Relaxed structures: In3GaAl3N7

One point defect at a time was put into In3GaAl3N7: Ga-on-Al antisite (site 3 of 3); N interstitial. The perfect cell has 42 atoms. Its lattice was held, and the atoms relaxed.

A neutral Ga-on-Al antisite (site 3 of 3) in In3GaAl3N7 (Cm), 42-atom cell, relaxed in HSE06:
42
Lattice="-2.9996 0 7.4467 7.1797 -4.9172 0.0225 7.1797 4.9172 0.0225" pbc="T T T"
N 10.82 -1.681 0.777
N 3.615 0 0.754
N 10.82 1.681 0.777
Al 2.625 -1.629 1.024
Al 2.625 1.629 1.024
Ga 9.803 0 1.051
N 6.559 -1.637 1.933
N -0.631 0 1.918
N 6.559 1.637 1.933
In 5.262 0 2.139
In 5.265 -3.273 2.158
In 5.265 3.273 2.158
N 1.861 -1.637 2.789
N 1.861 1.637 2.789
N 9.028 0 2.863
Ga 7.975 -1.645 3.217
Ga 0.797 0 3.19
Ga 7.975 1.645 3.217
N 4.684 -3.276 4.205
N 4.685 0 4.184
N 4.684 3.276 4.205
In 3.349 -1.636 4.336
In 3.349 1.636 4.336
In 10.534 0 4.382
N 0.055 0 5.044
N 7.234 -1.641 5.069
N 7.234 1.641 5.069
Al 6.196 -3.279 5.323
Al 6.196 0 5.303
Al 6.196 3.279 5.323
N 2.379 -1.637 6.253
N 9.556 0 6.296
N 2.379 1.637 6.253
Al 1.381 0 6.438
Al 8.565 -1.645 6.46
Al 8.565 1.645 6.46
N 5.552 -3.281 7.092
N 5.517 0 7.051
N 5.552 3.281 7.092
In 4.232 -1.646 7.387
In -2.942 0 7.379
In 4.232 1.646 7.387

A neutral Ga-on-Al antisite (site 3 of 3) in In3GaAl3N7 (Cm), 42-atom cell, relaxed in PBEsol:
42
Lattice="-2.9907 0 7.4527 7.1834 -4.9184 0.0326 7.1834 4.9184 0.0326" pbc="T T T"
N 10.822 -1.679 0.793
N 3.614 0 0.761
N 10.822 1.679 0.793
Al 2.625 -1.63 1.035
Al 2.625 1.63 1.035
Ga 9.807 0 1.07
N 6.57 -1.637 1.947
N -0.623 0 1.921
N 6.57 1.637 1.947
In 5.264 0 2.147
In 5.267 -3.274 2.164
In 5.267 3.274 2.164
N 1.86 -1.638 2.798
N 1.86 1.638 2.798
N 9.032 0 2.879
Ga 7.984 -1.646 3.235
Ga 0.802 0 3.2
Ga 7.984 1.646 3.235
N 4.695 -3.277 4.217
N 4.695 0 4.199
N 4.695 3.277 4.217
In 3.354 -1.637 4.346
In 3.354 1.637 4.346
In 10.544 0 4.398
N 7.248 -1.641 5.084
N 0.064 0 5.05
N 7.248 1.641 5.084
Al 6.212 -3.279 5.335
Al 6.212 0 5.315
Al 6.212 3.279 5.335
N 2.385 -1.637 6.269
N 9.568 0 6.32
N 2.385 1.637 6.269
Al 1.392 0 6.449
Al 8.58 -1.644 6.481
Al 8.58 1.644 6.481
N 5.571 -3.281 7.108
N 5.537 0 7.069
N 5.571 3.281 7.108
In 4.243 -1.646 7.399
In -2.935 0 7.379
In 4.243 1.646 7.399

A neutral Ga-on-Al antisite (site 3 of 3) in In3GaAl3N7 (Cm), 42-atom cell, relaxed in r2SCAN:
42
Lattice="-2.9916 0 7.4542 7.1961 -4.9121 0.0368 7.1961 4.9121 0.0368" pbc="T T T"
N 10.841 -1.68 0.796
N 3.619 0 0.76
N 10.841 1.68 0.796
Al 2.63 -1.627 1.032
Al 2.63 1.627 1.032
Ga 9.824 0 1.073
N -0.621 0 1.924
N 6.585 -1.636 1.953
N 6.585 1.636 1.953
In 5.275 -3.27 2.17
In 5.274 0 2.151
In 5.275 3.27 2.17
N 1.868 -1.635 2.795
N 1.868 1.635 2.795
N 9.051 0 2.884
Ga 7.999 -1.644 3.24
Ga 0.804 0 3.2
Ga 7.999 1.644 3.24
N 4.711 -3.273 4.229
N 4.712 0 4.208
N 4.711 3.273 4.229
In 3.362 -1.634 4.349
In 3.362 1.634 4.349
In 10.564 0 4.408
N 7.264 -1.64 5.094
N 0.068 0 5.055
N 7.264 1.64 5.094
Al 6.225 -3.275 5.344
Al 6.226 0 5.323
Al 6.225 3.275 5.344
N 2.389 -1.635 6.273
N 9.583 0 6.329
N 2.389 1.635 6.273
Al 8.595 -1.642 6.489
Al 1.395 0 6.452
Al 8.595 1.642 6.489
N 5.589 -3.277 7.114
N 5.554 0 7.073
N 5.589 3.277 7.114
In 4.255 -1.645 7.405
In -2.937 0 7.38
In 4.255 1.645 7.405

A neutral N interstitial in In3GaAl3N7 (Cm), 42-atom cell, spin-polarized, relaxed in HSE06:
43
Lattice="-2.9996 0 7.4467 7.1797 -4.9172 0.0225 7.1797 4.9171 0.0226" pbc="T T T"
In 0.274 -0.027 0.009
N 10.79 -1.67 0.812
N 3.6 -0.027 0.802
N 10.791 1.616 0.811
Al 9.803 -0.027 1.048
Al 2.644 -1.677 1.075
Al 2.643 1.624 1.076
N 6.583 -1.653 1.917
N -0.591 -0.026 1.913
N 6.582 1.601 1.918
In 5.304 -3.297 2.106
In 5.303 3.245 2.107
In 5.276 -0.026 2.158
N 1.861 -1.665 2.819
N 9.059 -0.026 2.84
N 1.861 1.612 2.819
Ga 7.988 -1.664 3.216
Ga 0.803 -0.026 3.221
Ga 7.988 1.612 3.216
N 4.712 -3.276 4.151
N 4.692 -0.026 4.204
N 4.711 3.226 4.152
In 10.622 -0.025 4.289
In 3.351 -1.664 4.364
In 3.35 1.612 4.364
N 0.024 -0.026 5.044
N 7.219 -1.674 5.054
N 7.219 1.621 5.054
Al 6.186 -3.302 5.294
Al 6.198 -0.026 5.327
Al 6.186 3.249 5.294
N 2.364 -1.557 6.266
N 9.857 -0.718 6.333
N 9.858 0.665 6.328
N 2.363 1.504 6.267
Al 8.461 -1.887 6.481
Al 1.337 -0.027 6.461
Al 8.462 1.834 6.48
N 5.647 -3.255 7.089
N 5.558 -0.026 7.092
N 5.647 3.202 7.089
In 4.237 -1.677 7.365
In 4.236 1.624 7.365

A neutral N interstitial in In3GaAl3N7 (Cm), 42-atom cell, spin-polarized, relaxed in PBEsol:
43
Lattice="-2.9907 0 7.4527 7.1834 -4.9184 0.0326 7.1834 4.9184 0.0326" pbc="T T T"
In 0.284 -0.026 0.013
N 10.793 -1.665 0.829
N 3.599 -0.027 0.811
N 10.794 1.612 0.828
Al 2.649 -1.679 1.087
Al 9.805 -0.026 1.068
Al 2.648 1.626 1.088
N 6.594 -1.653 1.93
N -0.582 -0.026 1.92
N 6.594 1.601 1.93
In 5.308 -3.299 2.11
In 5.307 3.247 2.11
In 5.279 -0.026 2.165
N 1.861 -1.666 2.828
N 1.86 1.613 2.828
N 9.059 -0.026 2.859
Ga 7.995 -1.664 3.235
Ga 0.811 -0.026 3.232
Ga 7.995 1.612 3.235
N 4.72 -3.278 4.162
N 4.698 -0.026 4.216
N 4.72 3.226 4.162
In 10.625 -0.026 4.309
In 3.354 -1.665 4.374
In 3.353 1.614 4.375
N 0.032 -0.026 5.049
N 7.228 -1.671 5.067
N 7.227 1.619 5.066
Al 6.2 -3.303 5.304
Al 6.208 -0.026 5.339
Al 6.2 3.251 5.304
N 2.37 -1.558 6.281
N 2.369 1.504 6.281
N 9.883 -0.726 6.359
N 9.882 0.669 6.358
Al 8.47 -1.886 6.5
Al 1.342 -0.027 6.474
Al 8.472 1.831 6.498
N 5.674 -3.251 7.105
N 5.572 -0.026 7.108
N 5.674 3.199 7.105
In 4.245 -1.681 7.374
In 4.244 1.63 7.374

A neutral N interstitial in In3GaAl3N7 (Cm), 42-atom cell, spin-polarized, relaxed in r2SCAN:
43
Lattice="-2.9916 0 7.4542 7.1961 -4.9121 0.0368 7.1961 4.9121 0.0369" pbc="T T T"
In 0.277 -0.026 0.013
N 10.812 -1.665 0.829
N 3.604 -0.026 0.808
N 10.812 1.613 0.829
Al 2.65 -1.676 1.081
Al 9.824 -0.026 1.068
Al 2.65 1.623 1.082
N 6.608 -1.652 1.936
N -0.583 -0.026 1.925
N 6.608 1.6 1.936
In 5.314 -3.294 2.118
In 5.314 3.242 2.118
In 5.288 -0.026 2.169
N 1.869 -1.663 2.824
N 1.869 1.611 2.824
N 9.082 -0.026 2.859
Ga 8.011 -1.662 3.238
Ga 0.811 -0.026 3.232
Ga 8.011 1.61 3.238
N 4.736 -3.274 4.176
N 4.718 -0.026 4.227
N 4.736 3.222 4.176
In 10.645 -0.026 4.321
In 3.362 -1.662 4.377
In 3.362 1.609 4.377
N 7.249 -1.671 5.078
N 0.036 -0.026 5.055
N 7.249 1.619 5.078
Al 6.214 -3.299 5.314
Al 6.226 -0.026 5.348
Al 6.214 3.246 5.314
N 2.372 -1.553 6.285
N 2.371 1.501 6.285
N 9.9 -0.726 6.372
N 9.9 0.673 6.371
Al 8.492 -1.883 6.506
Al 1.347 -0.026 6.476
Al 8.493 1.83 6.505
N 5.686 -3.25 7.111
N 5.592 -0.026 7.114
N 5.686 3.197 7.111
In 4.256 -1.678 7.379
In 4.255 1.625 7.379
